Relaxed structures: CaLa3Pt2Si2

The La and Ca atoms of CaLa3Pt2Si2 were arranged in different patterns on the sites that they share. All patterns used one cell of 16 atoms with 8 of these sites, and the atoms and the lattice relaxed.

CaLa3Pt2Si2 (Pm), relaxed in r2SCAN:
{"group": "Pm", "cell": {"a": 5.596, "b": 4.387, "c": 8.504, "beta": 102.02}, "sites": [["Ca", "1a", 0.7915, 0, 0.5703], ["La", "1a", 0.2733, 0, 0.0746], ["La", "1b", 0.2192, 0.5, 0.4346], ["La", "1b", 0.7173, 0.5, 0.9183], ["Pt", "1a", 0.8301, 0, 0.2165], ["Pt", "1b", 0.1669, 0.5, 0.791], ["Si", "1a", 0.328, 0, 0.7161], ["Si", "1b", 0.6738, 0.5, 0.2786]]}

CaLa3Pt2Si2 (Cm), relaxed in PBEsol:
{"group": "Cm", "cell": {"a": 11.297, "b": 8.598, "c": 8.833, "beta": 113.9}, "sites": [["Ca", "2a", 0.483, 0, 0.4311], ["Ca", "2a", 0.4853, 0.5, 0.9345], ["La", "2a", 0.4765, 0, 0.9269], ["La", "2a", 0.4779, 0.5, 0.417], ["La", "4b", 0.27, 0.2558, 0.5793], ["La", "4b", 0.2759, 0.2493, 0.0758], ["Pt", "2a", 0.1779, 0.5, 0.7812], ["Pt", "2a", 0.1865, 0, 0.7869], ["Pt", "4b", 0.0677, 0.2495, 0.2192], ["Si", "2a", 0.1823, 0.5, 0.2847], ["Si", "2a", 0.1902, 0, 0.2857], ["Si", "4b", 0.065, 0.2465, 0.7196]]}

CaLa3Pt2Si2 (P1), relaxed in PBEsol:
16
Lattice="-5.6527 4.2832 0.0656 -5.6744 -4.3107 0.081 3.6842 -0.0052 8.0147" pbc="T T T"
La -4.284 -3.264 0.585
La -4.253 1.094 0.615
Pt -7.025 1.044 1.834
Pt -1.375 1.068 1.771
Si -2.462 -1.093 2.256
Si -8.143 -1.088 2.375
La -5.265 -1.112 3.48
La -5.283 3.219 3.468
Ca -2.304 1.104 4.639
La -2.333 -3.272 4.747
Si 0.466 1.039 5.756
Si -5.103 1.069 5.784
Pt -0.633 -1.095 6.337
Pt -6.222 -1.086 6.37
La -3.4 -1.046 7.492
Ca -3.466 3.158 7.491

CaLa3Pt2Si2 (P-1), relaxed in PBEsol:
{"group": "P-1", "cell": {"a": 7.206, "b": 7.213, "c": 8.61, "alpha": 71.46, "beta": 71.7, "gamma": 73.16}, "sites": [["Ca", "2i", 0.011, 0.2643, 0.9386], ["La", "2i", 0.0151, 0.2752, 0.4133], ["La", "2i", 0.4742, 0.2333, 0.5841], ["La", "2i", 0.4744, 0.2316, 0.0664], ["Pt", "2i", 0.1836, 0.9317, 0.2206], ["Pt", "2i", 0.3282, 0.5771, 0.7748], ["Si", "2i", 0.1882, 0.9454, 0.7136], ["Si", "2i", 0.3037, 0.5604, 0.2872]]}
